Relaxed structures: HfSiO4

In strained HfSiO4, one Si atom in 4 was replaced by B or Al. All runs used one cell of 24 atoms, in which the atoms and the lattice normal to the strained plane relaxed.

HfSiO4 (I-4m2), under +1% of biaxial strain in the (001) plane (on the ordered crystal's own axes), relaxed in PBE (GPAW):
{"group": "I-4m2", "cell": {"a": 5.888, "c": 8.24}, "sites": [["Hf", "2d", 0, 0.5, 0.75], ["O", "8i", 0, 0.2283, 0.6146], ["Si", "2b", 0, 0, 0.5]]}

B substituting for Si in HfSiO4 (I-4m2), under +1% of biaxial strain in the (001) plane (on the ordered crystal's own axes), 1 in 4, spin-polarized, relaxed in PBE (GPAW):
{"group": "I-42m", "cell": {"a": 8.327, "c": 15.863}, "sites": [["B", "2a", 0, 0, 0], ["Hf", "8i", 0.2406, 0.2406, 0.8793], ["O", "8i", 0.1042, 0.1042, 0.9494], ["O", "8i", 0.116, 0.116, 0.4419], ["O", "16j", 0.1003, 0.3734, 0.8094], ["Si", "2b", 0, 0, 0.5], ["Si", "4d", 0, 0.5, 0.25]]}

Al substituting for Si in HfSiO4 (I-4m2), under +1% of biaxial strain in the (001) plane (on the ordered crystal's own axes), 1 in 4, spin-polarized, relaxed in PBE (GPAW):
{"group": "I-42m", "cell": {"a": 8.327, "c": 16.865}, "sites": [["Al", "2a", 0, 0, 0], ["Hf", "8i", 0.2454, 0.2454, 0.3728], ["O", "8i", 0.113, 0.113, 0.4432], ["O", "8i", 0.121, 0.121, 0.9385], ["O", "16j", 0.1091, 0.3815, 0.3061], ["Si", "2b", 0, 0, 0.5], ["Si", "4d", 0, 0.5, 0.25]]}
